Tetragonal SrNiZnAl2 from first principles

SrNiZnAl2 was derived from SrPtZnAl2 (I4mm) by replacing Pt by Ni.

Our DFT code relaxed the cell in r2SCAN, with our DFT code's soft PAW datasets, plane waves to 500 eV, Gaussian smearing of 0.1 eV. A copy was also relaxed with the hybrid HSE06 (our DFT code), PBEsol (our DFT code) and the machine-learned potential PET-OMat-S.

Computing times, on virtual CPUs of a shared AMD EPYC server
Method | k-points | One run
r2SCAN (our DFT code) | 9×9×9 | 57 s on 1 CPU
PBEsol (our DFT code) | 9×9×9 | 34 s on 1 CPU
SCAN (VASP) | 9×9×9 | not given
r2SCAN-L (VASP) | 9×9×9 | not given
HSE06 (our DFT code) | 7×7×7 | 69 s on 2 CPUs
HSEsol (our DFT code) | 7×7×7 | 68 s on 2 CPUs
PET-OMat-S | n/a | under 1 s on 1 CPU
PBEsol+DMFT (w2dynamics) | 10×10×10 | not given
One run is the wall time to compute the 5-atom cell from scratch, at fixed geometry with those k-points, plus any analysis of its bands, orbitals and charges, which differs between methods. DMFT's k-points and times are for primitive cells, which can have fewer atoms, and one run covers its bands and all the iterations of its loop.

The properties listed below are for a state with no moment on Ni. HSE06 tends to make a metal's bands too wide and its moments too large, so a GGA is often nearer to measurement. The density of states is a broadened average over interpolated bands, and can be 20% or more from the value at the Fermi level itself.

The crystal is tetragonal (I4mm). Its primitive cell in extended XYZ format, in Å:
5
Lattice="0 -4.1942 0 -4.1942 0 0 2.0971 -2.0971 -5.4638" pbc="T T T"
Al -2.097 -4.194 -2.659
Al 0 -2.097 -2.659
Zn 0 -4.194 -4.35
Sr 0 -4.194 -0.015
Ni -2.097 -2.097 -1.444

Formation energy (eV/atom): r2SCAN gives −0.327, HSE06 gives −0.309, PBEsol gives −0.316, PET-OMat-S gives −0.330
Volume per atom (Å³): r2SCAN gives 19.22, HSE06 gives 19.58, PBEsol gives 18.81, PET-OMat-S gives 19.46
Bulk modulus (GPa): HSE06 gives 63, PBEsol gives 70, PET-OMat-S gives 62
Density of states at E_F (states/eV per atom): r2SCAN gives 0.58, HSE06 gives 0.47, PBEsol gives 0.62
Shear modulus (GPa): HSE06 gives 30, PBEsol gives 33, PET-OMat-S gives 30
Debye temperature from elasticity (K): HSE06 gives 320, PBEsol gives 331, PET-OMat-S gives 316

It has no band gap in r2SCAN, and the states at the Fermi level are mainly Al p and Ni d. It has none in HSE06 or HSEsol either. Dynamical mean-field theory (PBEsol+DMFT in w2dynamics; U = 8.5 eV and J = 0.93 eV on Ni d) describes the paramagnet at 600 K. Such results depend on U and J. The paramagnet is a Fermi liquid. It has a mass enhancement of 1.1 and no large unscreened d moment.

At 0 K, r2SCAN finds no imaginary vibration at the zone centre.